Orthorhombic Mg2ZnSTe2 from first principles

This crystal was built from Cd2HgSTe2 (Imm2; itself made from CdTe by substitution) by replacing Cd by Mg, then replacing Hg by Zn.

How was it computed?
Structure relaxed by r2SCAN in our DFT code. Relaxed separately: the hybrid HSE06 (VASP), PBEsol (VASP) and the machine-learned potential PET-OMat-S.

Computing times, on virtual CPUs of a shared AMD EPYC server
Method | k-points | One run
r2SCAN (our DFT code) | 6×6×6 | 65 s on 1 CPU
PBEsol (VASP) | 6×6×6 | not given
MS2 (VASP) | 6×6×6 | not given
mBEEF (VASP) | 6×6×6 | not given
DD-RSH-CAM (VASP) | 3×3×3 | not given
HSE06 (VASP) | 4×4×4 | not given
PET-OMat-S | n/a | under 1 s on 1 CPU
One run is the wall time to compute the 6-atom cell from scratch, at fixed geometry with those k-points, plus any analysis of its bands, orbitals and charges, which differs between methods. One run of DD-RSH-CAM (VASP) leaves out the run for its permittivity. Semilocal runs correct the energies, forces and stresses of HSE06 (VASP) for a coarse k-mesh, and a single run's time leaves them out.

Spin-orbit coupling is left out of the properties listed below, though the crystal holds Te. The formation energy's elemental references include the S8 molecule. The HSE06 k-mesh is coarse, which can put its gap about 0.05 eV off.

Where are the atoms?
The crystal is orthorhombic, Imm2 (No. 44), with a = 4.280 Å, b = 4.336 Å, c = 18.243 Å. Its sites are S 2b (1/2, 0, 0.0793); Mg 2a (0, 0, 0.3354), 2a (0, 0, 0.6469); Te 2b (0, 1/2, 0.2427), 2b (1/2, 0, 0.4317); Zn 2a (0, 0, 0.0139). Zn has 2 S at 2.45 and 2 Te at 2.64 Å.

What does the calculation predict?
Property | r2SCAN | HSE06 | PBEsol | PET-OMat-S
Band gap (eV) | 2.13 | 2.50 | 1.50 | n/a
Formation energy (eV/atom) | −1.002 | −0.973 | −0.788 | −0.835
Volume per atom (Å³) | 28.22 | 28.29 | 27.81 | 28.93
Mean static permittivity | 8.5 | n/a | 9.1 | n/a
Bulk modulus (GPa) | n/a | n/a | 46 | 42
Harmonic-mean electron mass (m_e) | 0.222 | 0.206 | 0.176 | n/a
Harmonic-mean hole mass (m_e) | n/a | 0.42 | n/a | n/a

In r2SCAN the gap is direct; the valence edge is mainly Te p.

What is known of its stability?
At 0 K, r2SCAN finds no imaginary vibration at the zone centre.